Monoclinic CdZn5Se5Te from first principles

The starting structure is that of ZnSe (P6_3mc), with 1/6 of the Zn replaced by Cd and 1/6 of the Se replaced by Te in one ordered arrangement.

Our DFT code relaxed the cell in r2SCAN, with our DFT code's soft PAW datasets, plane waves to 500 eV, Gaussian smearing of 0.02 eV. A copy was also relaxed with PBEsol (our DFT code) and the machine-learned potential PET-OMat-S+D3(BJ).

Computing times, on virtual CPUs of a shared Intel Xeon (Granite Rapids) server
Method | k-points | One run
r2SCAN (our DFT code) | 7×7×3 | 1.9 min on 8 CPUs
r2SCAN (VASP) | 7×7×3 | not given
PBEsol (our DFT code) | 7×7×3 | 75 s on 6 CPUs
MS2 (GPAW) | 7×7×3 | not given
PET-OMat-S+D3(BJ) | n/a | under 1 s on 1 CPU
One run is the wall time to compute the 12-atom cell from scratch, at fixed geometry with those k-points, plus any analysis of its bands, orbitals and charges, which differs between methods.

Formation energy (eV/atom): r2SCAN gives −0.770, PBEsol gives −0.593, PET-OMat-S+D3(BJ) gives −0.581
Bulk modulus (GPa): PBEsol gives 59, PET-OMat-S+D3(BJ) gives 57
Shear modulus (GPa): PBEsol gives 24, PET-OMat-S+D3(BJ) gives 23

At 0 K, PET-OMat-S+D3(BJ) finds no imaginary vibration in a supercell of 24 atoms.

The crystal is monoclinic (Cm). Its primitive cell in POSCAR format:
CdZn5Se5Te
1.0
0 -4.1037 0
-7.6181 -2.0519 0.0058
2.6594 0 -9.463
Zn Se Cd Te
5 5 1 1
Direct
0.8921 0.2158 0.234
0.2803 0.4394 0.928
0.2231 0.5538 0.5497
0.6077 0.7847 0.2898
0.9426 0.1149 0.606
0.1605 0.679 0.8068
0.096 0.8079 0.4358
0.4844 0.0312 0.1718
0.4277 0.1446 0.7501
0.8176 0.3648 0.4881
0.5521 0.8958 0.8933
0.766 0.468 0.0967

Cd has 4 Se at 2.63 to 2.65 Å.